Relaxed structures: BaBiO3

In BaBiO3, every Bi atom was replaced by P, As or Sb. Each began in the structure of BaBiO3, and the atoms and the lattice relaxed within its symmetry.

BaBiO3 (R3), relaxed in vdW-DF3-opt1 (Quantum ESPRESSO):
{"group": "R3", "cell": {"a": 6.14, "c": 16.653}, "sites": [["Ba", "3a", 0, 0, 0.7397], ["Ba", "3a", 0, 0, 0.9988], ["Bi", "3a", 0, 0, 0.2172], ["Bi", "3a", 0, 0, 0.5241], ["O", "9b", 0.0154, 0.2813, 0.1357], ["O", "9b", 0.0771, 0.7436, 0.283]]}

BaBiO3 (R3), relaxed in r2SCAN+D4 (our DFT code):
{"group": "R3", "cell": {"a": 6.109, "c": 16.717}, "sites": [["Ba", "3a", 0, 0, 0.7393], ["Ba", "3a", 0, 0, 0.9985], ["Bi", "3a", 0, 0, 0.2164], ["Bi", "3a", 0, 0, 0.5246], ["O", "9b", 0.0024, 0.5886, 0.9485], ["O", "9b", 0.0113, 0.2784, 0.1372]]}

BaPO3 (R3m), unstable to distortion according to a learned potential, relaxed in PBEsol (our DFT code):
{"group": "R3m", "cell": {"a": 6.187, "c": 22.459}, "sites": [["Ba", "3a", 0, 0, 0.0866], ["Ba", "3a", 0, 0, 0.2681], ["O", "9b", 0.0547, 0.5273, 0.5216], ["O", "9b", 0.199, 0.3979, 0.0308], ["P", "3a", 0, 0, 0.3974], ["P", "3a", 0, 0, 0.8546]]}

BaPO3 (R3m), unstable to distortion according to a learned potential, relaxed in r2SCAN (our DFT code):
{"group": "R3m", "cell": {"a": 6.206, "c": 22.699}, "sites": [["Ba", "3a", 0, 0, 0.7321], ["Ba", "3a", 0, 0, 0.9126], ["O", "9b", 0.0665, 0.5333, 0.3021], ["O", "9b", 0.1954, 0.3908, 0.812], ["P", "3a", 0, 0, 0.1458], ["P", "3a", 0, 0, 0.603]]}

BaPO3 (R3m), unstable to distortion according to a learned potential, relaxed in r2SCAN+D4 (our DFT code):
{"group": "R3m", "cell": {"a": 6.184, "c": 22.578}, "sites": [["Ba", "3a", 0, 0, 0.7321], ["Ba", "3a", 0, 0, 0.9118], ["O", "9b", 0.0658, 0.5329, 0.302], ["O", "9b", 0.195, 0.3899, 0.8125], ["P", "3a", 0, 0, 0.1463], ["P", "3a", 0, 0, 0.6026]]}

BaAsO3 (R3m), unstable to distortion according to a learned potential, relaxed in PBEsol (our DFT code):
{"group": "R3m", "cell": {"a": 5.638, "c": 18.845}, "sites": [["As", "3a", 0, 0, 0.2015], ["As", "3a", 0, 0, 0.5544], ["Ba", "3a", 0, 0, 0.7351], ["Ba", "3a", 0, 0, 0.9352], ["O", "9b", 0.1729, 0.3458, 0.2752], ["O", "9b", 0.1747, 0.3495, 0.8281]]}

BaAsO3 (R3m), unstable to distortion according to a learned potential, relaxed in r2SCAN (our DFT code):
{"group": "R3m", "cell": {"a": 5.696, "c": 19.023}, "sites": [["As", "3a", 0, 0, 0.4433], ["As", "3a", 0, 0, 0.8011], ["Ba", "3a", 0, 0, 0.0644], ["Ba", "3a", 0, 0, 0.2649], ["O", "9b", 0.0166, 0.5083, 0.0583], ["O", "9b", 0.0196, 0.5098, 0.5051]]}

BaAsO3 (R3m), unstable to distortion according to a learned potential, relaxed in vdW-DF3-opt1 (Quantum ESPRESSO):
{"group": "R3m", "cell": {"a": 5.668, "c": 18.849}, "sites": [["As", "3a", 0, 0, 0.2007], ["As", "3a", 0, 0, 0.5544], ["Ba", "3a", 0, 0, 0.734], ["Ba", "3a", 0, 0, 0.9366], ["O", "9b", 0.1734, 0.3468, 0.2754], ["O", "9b", 0.1752, 0.3504, 0.828]]}

BaAsO3 (R3m), unstable to distortion according to a learned potential, relaxed in r2SCAN+D4 (our DFT code):
{"group": "R3m", "cell": {"a": 5.671, "c": 18.92}, "sites": [["As", "3a", 0, 0, 0.1996], ["As", "3a", 0, 0, 0.5558], ["Ba", "3a", 0, 0, 0.735], ["Ba", "3a", 0, 0, 0.9364], ["O", "9b", 0.1743, 0.3485, 0.2749], ["O", "9b", 0.1761, 0.3522, 0.8282]]}

BaSbO3 (R3), unstable to distortion according to a learned potential, relaxed in HSE06 (our DFT code):
{"group": "R3", "cell": {"a": 5.917, "c": 16.944}, "sites": [["Ba", "3a", 0, 0, 0.7391], ["Ba", "3a", 0, 0, 0.9949], ["O", "9b", 0.0053, 0.5756, 0.943], ["O", "9b", 0.0726, 0.3905, 0.8101], ["Sb", "3a", 0, 0, 0.2114], ["Sb", "3a", 0, 0, 0.5311]]}

BaSbO3 (R3), unstable to distortion according to a learned potential, relaxed in PBEsol (our DFT code):
{"group": "R3", "cell": {"a": 5.92, "c": 16.697}, "sites": [["Ba", "3a", 0, 0, 0.7386], ["Ba", "3a", 0, 0, 0.9962], ["O", "9b", 0.0084, 0.5825, 0.9455], ["O", "9b", 0.0642, 0.3965, 0.8076], ["Sb", "3a", 0, 0, 0.2132], ["Sb", "3a", 0, 0, 0.5286]]}

BaSbO3 (R3), unstable to distortion according to a learned potential, relaxed in r2SCAN (our DFT code):
{"group": "R3", "cell": {"a": 5.931, "c": 16.921}, "sites": [["Ba", "3a", 0, 0, 0.006], ["Ba", "3a", 0, 0, 0.2618], ["O", "9b", 0.0139, 0.2754, 0.8567], ["O", "9b", 0.098, 0.7588, 0.3894], ["Sb", "3a", 0, 0, 0.4703], ["Sb", "3a", 0, 0, 0.7878]]}

BaSbO3 (R3), unstable to distortion according to a learned potential, relaxed in r2SCAN+D4 (our DFT code):
{"group": "R3", "cell": {"a": 5.92, "c": 16.833}, "sites": [["Ba", "3a", 0, 0, 0.0059], ["Ba", "3a", 0, 0, 0.2619], ["O", "9b", 0.0128, 0.275, 0.8569], ["O", "9b", 0.0977, 0.7585, 0.389], ["Sb", "3a", 0, 0, 0.4709], ["Sb", "3a", 0, 0, 0.7875]]}

BaSbO3 (R3), held on the lattice of BaBiO3, relaxed in HSE06 (our DFT code):
{"group": "R3", "cell": {"a": 6.093, "c": 16.856}, "sites": [["Ba", "3a", 0, 0, 0.0027], ["Ba", "3a", 0, 0, 0.257], ["O", "9b", 0.0214, 0.2729, 0.8577], ["O", "9b", 0.0965, 0.7614, 0.3917], ["Sb", "3a", 0, 0, 0.4656], ["Sb", "3a", 0, 0, 0.7904]]}

BaSbO3 (R3), held on the lattice of BaBiO3, relaxed in PBEsol (our DFT code):
{"group": "R3", "cell": {"a": 6.099, "c": 16.669}, "sites": [["Ba", "3a", 0, 0, 0.7424], ["Ba", "3a", 0, 0, 0.997], ["O", "9b", 0.0059, 0.582, 0.9439], ["O", "9b", 0.0703, 0.3986, 0.8073], ["Sb", "3a", 0, 0, 0.2118], ["Sb", "3a", 0, 0, 0.5313]]}

BaSbO3 (R3), held on the lattice of BaBiO3, relaxed in r2SCAN (our DFT code):
{"group": "R3", "cell": {"a": 6.12, "c": 16.811}, "sites": [["Ba", "3a", 0, 0, 0.0043], ["Ba", "3a", 0, 0, 0.2578], ["O", "9b", 0.0197, 0.2722, 0.8577], ["O", "9b", 0.097, 0.7616, 0.3908], ["Sb", "3a", 0, 0, 0.4668], ["Sb", "3a", 0, 0, 0.7896]]}

BaSbO3 (R3), held on the lattice of BaBiO3, relaxed in r2SCAN+D4 (our DFT code):
{"group": "R3", "cell": {"a": 6.109, "c": 16.72}, "sites": [["Ba", "3a", 0, 0, 0.0045], ["Ba", "3a", 0, 0, 0.258], ["O", "9b", 0.0176, 0.2716, 0.8579], ["O", "9b", 0.0965, 0.7605, 0.3904], ["Sb", "3a", 0, 0, 0.4676], ["Sb", "3a", 0, 0, 0.7891]]}
